Relaxed structures: CSiO4

The amount of Ga in CSiO4 was varied, by putting it in place of one C atom in cells of 48 and 24 atoms. In each cell the atoms and the lattice relaxed.

Ga substituting for C in CSiO4 (I41md), 12.5% Ga, spin-polarized, relaxed in r2SCAN (VASP):
{"group": "Fmm2", "cell": {"a": 11.099, "b": 11.428, "c": 15.066}, "sites": [["C", "4a", 0, 0, 0.9539], ["C", "8b", 0.25, 0.25, 0.2052], ["C", "8c", 0, 0.248, 0.0832], ["C", "8d", 0.2316, 0, 0.8274], ["Ga", "4a", 0, 0, 0.4894], ["O", "8c", 0, 0.1016, 0.9558], ["O", "8c", 0, 0.1178, 0.2436], ["O", "8c", 0, 0.1251, 0.7113], ["O", "8c", 0, 0.1304, 0.4354], ["O", "8d", 0.1166, 0, 0.586], ["O", "8d", 0.1203, 0, 0.1095], ["O", "8d", 0.1275, 0, 0.824], ["O", "8d", 0.1637, 0, 0.332], ["O", "16e", 0.1046, 0.2458, 0.0807], ["O", "16e", 0.1348, 0.2468, 0.8538], ["O", "16e", 0.2437, 0.1484, 0.7033], ["O", "16e", 0.245, 0.1211, 0.9803], ["Si", "4a", 0, 0, 0.1796], ["Si", "4a", 0, 0, 0.666], ["Si", "8b", 0.25, 0.25, 0.4237], ["Si", "8c", 0, 0.1917, 0.3399], ["Si", "8d", 0.2392, 0, 0.0423]]}

Ga substituting for C in CSiO4 (I41md), 12.5% Ga, spin-polarized, relaxed in PBEsol (VASP):
{"group": "Fmm2", "cell": {"a": 11.118, "b": 11.45, "c": 15.041}, "sites": [["C", "4a", 0, 0, 0.9535], ["C", "8b", 0.25, 0.25, 0.2053], ["C", "8c", 0, 0.2494, 0.0847], ["C", "8d", 0.2323, 0, 0.8273], ["Ga", "4a", 0, 0, 0.4889], ["O", "8c", 0, 0.1021, 0.9554], ["O", "8c", 0, 0.1182, 0.2432], ["O", "8c", 0, 0.1268, 0.7109], ["O", "8c", 0, 0.1316, 0.4367], ["O", "8d", 0.1165, 0, 0.5861], ["O", "8d", 0.1202, 0, 0.1095], ["O", "8d", 0.1277, 0, 0.8231], ["O", "8d", 0.1626, 0, 0.3323], ["O", "16e", 0.1051, 0.2458, 0.0811], ["O", "16e", 0.1351, 0.2464, 0.8531], ["O", "16e", 0.2437, 0.148, 0.7033], ["O", "16e", 0.245, 0.1209, 0.98], ["Si", "4a", 0, 0, 0.1794], ["Si", "4a", 0, 0, 0.667], ["Si", "8b", 0.25, 0.25, 0.4238], ["Si", "8c", 0, 0.192, 0.3399], ["Si", "8d", 0.2393, 0, 0.0424]]}

Ga substituting for C in CSiO4 (I41md), 25% Ga, spin-polarized, relaxed in r2SCAN (VASP):
24
Lattice="4.1954 0 -4.1954 3.8925 0 3.8925 0 -6.9529 0" pbc="T T T"
O 3.375 -5.849 -3.375
O 3.003 -2.127 -3.003
Ga 2.098 -3.706 -2.098
Si 2.098 -0.827 -2.098
O 5.271 -5.571 -1.378
O 1.192 -2.127 -1.192
O 3.121 -0.144 -1.074
O 3.191 -4.503 -1.004
O 4.864 -2.348 -0.972
O 0.82 -5.849 -0.82
Si 4.044 -5.782 -0.151
C 4.044 -2.345 -0.151
C 0 -5.855 0
Si 0 -2.704 0
O 4.897 -4.503 0.701
O 3.224 -2.348 0.669
O 4.967 -0.144 0.772
O 0.948 -3.633 0.948
O 2.817 -5.571 1.075
O 1.123 -0.818 1.123
Si 1.946 -4.516 1.946
C 1.946 -0.764 1.946
O 2.769 -0.818 2.769
O 2.944 -3.633 2.944

Ga substituting for C in CSiO4 (I41md), 25% Ga, spin-polarized, relaxed in PBEsol (VASP):
24
Lattice="4.2095 0 -4.2095 3.8845 0 3.8845 0 -6.9342 0" pbc="T T T"
O 3.384 -5.839 -3.384
O 3.007 -2.114 -3.007
Ga 2.105 -3.704 -2.105
Si 2.105 -0.825 -2.105
O 5.283 -5.588 -1.399
O 1.203 -2.114 -1.203
O 3.131 -0.131 -1.079
O 3.205 -4.471 -1.004
O 4.873 -2.334 -0.988
O 0.826 -5.839 -0.826
Si 4.047 -5.769 -0.162
C 4.047 -2.342 -0.162
C 0 -5.838 0
Si 0 -2.672 0
O 4.889 -4.471 0.679
O 3.221 -2.334 0.663
O 4.963 -0.131 0.754
O 0.944 -3.624 0.944
O 2.811 -5.588 1.074
O 1.114 -0.83 1.114
Si 1.942 -4.514 1.942
C 1.942 -0.751 1.942
O 2.771 -0.83 2.771
O 2.941 -3.624 2.941
